Relaxed structures: Ta6Nb

One point defect at a time was put into Ta6Nb: Nb vacancy; Ta-on-Nb antisite; Nb-on-Ta antisite. The perfect cell has 35 atoms. Its lattice was held, and the atoms relaxed.

A neutral Nb vacancy in Ta6Nb (R-3), 35-atom cell, relaxed in r2SCAN:
{"group": "R-3", "cell": {"a": 12.364, "c": 14.321}, "sites": [["Nb", "6c", 0, 0, 0.192], ["Nb", "6c", 0, 0, 0.3999], ["Ta", "18f", 0.0457, 0.8191, 0.0611], ["Ta", "18f", 0.046, 0.8084, 0.4647], ["Ta", "18f", 0.0482, 0.8091, 0.6646], ["Ta", "18f", 0.0485, 0.8112, 0.2649], ["Ta", "18f", 0.0486, 0.8054, 0.862]]}

A neutral Nb vacancy in Ta6Nb (R-3), 35-atom cell, relaxed in PBEsol:
{"group": "R-3", "cell": {"a": 12.27, "c": 14.215}, "sites": [["Nb", "6c", 0, 0, 0.1927], ["Nb", "6c", 0, 0, 0.3998], ["Ta", "18f", 0.0459, 0.8187, 0.0616], ["Ta", "18f", 0.0468, 0.8087, 0.4652], ["Ta", "18f", 0.048, 0.8094, 0.6649], ["Ta", "18f", 0.0482, 0.8108, 0.2656], ["Ta", "18f", 0.0485, 0.8056, 0.8622]]}

A neutral Ta-on-Nb antisite in Ta6Nb (R-3), 35-atom cell, relaxed in r2SCAN:
{"group": "R-3", "cell": {"a": 12.364, "c": 14.321}, "sites": [["Nb", "6c", 0, 0, 0.2007], ["Nb", "6c", 0, 0, 0.4002], ["Ta", "3a", 0, 0, 0], ["Ta", "18f", 0.0473, 0.809, 0.2652], ["Ta", "18f", 0.0474, 0.8106, 0.8657], ["Ta", "18f", 0.0475, 0.8097, 0.6652], ["Ta", "18f", 0.0477, 0.8087, 0.0653], ["Ta", "18f", 0.048, 0.8096, 0.4652]]}

A neutral Ta-on-Nb antisite in Ta6Nb (R-3), 35-atom cell, relaxed in PBEsol:
{"group": "R-3", "cell": {"a": 12.27, "c": 14.215}, "sites": [["Nb", "6c", 0, 0, 0.2006], ["Nb", "6c", 0, 0, 0.4002], ["Ta", "3a", 0, 0, 0], ["Ta", "18f", 0.0474, 0.8091, 0.2654], ["Ta", "18f", 0.0474, 0.8105, 0.8658], ["Ta", "18f", 0.0476, 0.8097, 0.6653], ["Ta", "18f", 0.0477, 0.8088, 0.0655], ["Ta", "18f", 0.048, 0.8096, 0.4653]]}

A neutral Nb-on-Ta antisite in Ta6Nb (R-3), 35-atom cell, relaxed in r2SCAN:
35
Lattice="6.1818 -3.569 4.7737 -6.1818 -3.569 4.7737 0 -7.1381 -4.7737" pbc="T T T"
Nb 0.005 -7.139 -1.908
Ta -0.885 -9.691 -0.981
Ta 2.649 -6.627 -0.969
Ta -1.757 -5.111 -0.97
Nb -6.181 -10.704 0
Ta 1.761 -9.192 0.014
Ta -2.646 -7.651 0.027
Ta 0.874 -4.576 0.013
Ta -3.534 -10.198 0.933
Ta 4.408 -8.658 0.935
Ta -0.888 -2.546 0.928
Nb 0.013 -7.136 0.96
Ta 3.534 -11.213 1.938
Ta -0.879 -9.687 1.882
Ta -5.301 -8.155 1.929
Nb 2.647 -6.627 1.889
Ta -1.763 -5.101 1.889
Ta 1.765 -2.042 1.93
Ta -1.767 -12.231 2.842
Ta 5.287 -6.121 2.835
Ta -3.532 -3.06 2.838
Ta 1.771 -9.17 2.885
Ta -2.653 -7.651 2.891
Ta 0.889 -4.595 2.886
Ta 0.887 -11.727 3.84
Nb -0.012 -7.14 3.829
Ta -4.419 -5.606 3.84
Ta 3.539 -4.066 3.854
Ta -0.87 -9.684 4.738
Ta 2.65 -6.629 4.741
Ta -1.77 -5.1 4.752
Ta 1.771 -9.176 5.75
Ta -2.656 -7.659 5.757
Ta 0.883 -4.594 5.751
Nb -0.003 -7.139 6.684

A neutral Nb-on-Ta antisite in Ta6Nb (R-3), 35-atom cell, relaxed in PBEsol:
35
Lattice="6.1352 -3.5422 4.7385 -6.1352 -3.5422 4.7385 0 -7.0843 -4.7385" pbc="T T T"
Nb 0.004 -7.086 -1.894
Ta -0.877 -9.618 -0.971
Ta 2.629 -6.577 -0.96
Ta -1.744 -5.071 -0.961
Nb -6.134 -10.623 0
Ta 1.749 -9.121 0.013
Ta -2.626 -7.594 0.024
Ta 0.868 -4.543 0.012
Ta -3.507 -10.121 0.929
Ta 4.376 -8.593 0.93
Ta -0.88 -2.528 0.924
Nb 0.011 -7.083 0.953
Ta 3.508 -11.13 1.921
Ta -0.873 -9.614 1.871
Ta -5.26 -8.094 1.913
Nb 2.628 -6.577 1.877
Ta -1.751 -5.063 1.877
Ta 1.751 -2.025 1.914
Ta -1.753 -12.14 2.823
Ta 5.249 -6.073 2.817
Ta -3.506 -3.037 2.819
Ta 1.759 -9.101 2.861
Ta -2.633 -7.593 2.867
Ta 0.881 -4.561 2.861
Ta 0.88 -11.638 3.81
Nb -0.01 -7.086 3.8
Ta -4.385 -5.564 3.81
Ta 3.511 -4.037 3.822
Ta -0.864 -9.611 4.707
Ta 2.63 -6.579 4.709
Ta -1.757 -5.062 4.719
Ta 1.758 -9.107 5.706
Ta -2.635 -7.6 5.712
Ta 0.876 -4.559 5.707
Nb -0.002 -7.085 6.634
